Relaxed structures: InGaO3

A uniaxial stress strained InGaO3 along [1-100]. Positive strain is tensile. The atoms and the rest of the lattice relaxed, so that the only stress is the imposed one.

InGaO3 (R-3), -0.8% uniaxial strain along [1-100], relaxed in PBE (Quantum ESPRESSO) (doubtful):
{"group": "P-1", "cell": {"a": 5.266, "b": 5.266, "c": 5.652, "alpha": 117.76, "beta": 90.31, "gamma": 119.43}, "sites": [["Ga", "2i", 0.1493, 0.2976, 0.4479], ["In", "2i", 0.3608, 0.724, 0.086], ["O", "2i", 0.042, 0.4862, 0.2638], ["O", "2i", 0.2223, 0.1798, 0.7354], ["O", "2i", 0.4446, 0.2224, 0.2641]]}

InGaO3 (R-3), -1.6% uniaxial strain along [1-100], relaxed in PBE (Quantum ESPRESSO) (doubtful):
{"group": "P-1", "cell": {"a": 5.239, "b": 5.24, "c": 5.653, "alpha": 117.59, "beta": 90.63, "gamma": 118.83}, "sites": [["Ga", "2i", 0.1495, 0.297, 0.4484], ["In", "2i", 0.3594, 0.7236, 0.0855], ["O", "2i", 0.042, 0.4859, 0.2634], ["O", "2i", 0.2221, 0.1791, 0.7348], ["O", "2i", 0.4448, 0.2228, 0.2641]]}

InGaO3 (R-3), -2.4% uniaxial strain along [1-100], relaxed in PBE (Quantum ESPRESSO) (doubtful):
{"group": "P-1", "cell": {"a": 5.212, "b": 5.213, "c": 5.653, "alpha": 117.43, "beta": 90.93, "gamma": 118.25}, "sites": [["Ga", "2i", 0.1498, 0.2964, 0.449], ["In", "2i", 0.3581, 0.7234, 0.0851], ["O", "2i", 0.042, 0.4855, 0.2631], ["O", "2i", 0.2219, 0.1783, 0.7343], ["O", "2i", 0.4451, 0.2232, 0.2641]]}

InGaO3 (R-3), -2.4% uniaxial strain along [1-100], other dimensions held, relaxed in PBE (Quantum ESPRESSO) (doubtful):
{"group": "P-1", "cell": {"a": 5.198, "b": 5.198, "c": 5.614, "alpha": 62.79, "beta": 62.79, "gamma": 61.21}, "sites": [["Ga", "2i", 0.1512, 0.1499, 0.551], ["In", "2i", 0.3624, 0.3591, 0.9142], ["O", "2i", 0.0401, 0.4446, 0.7365], ["O", "2i", 0.2221, 0.958, 0.2635], ["O", "2i", 0.4439, 0.7782, 0.7351]]}
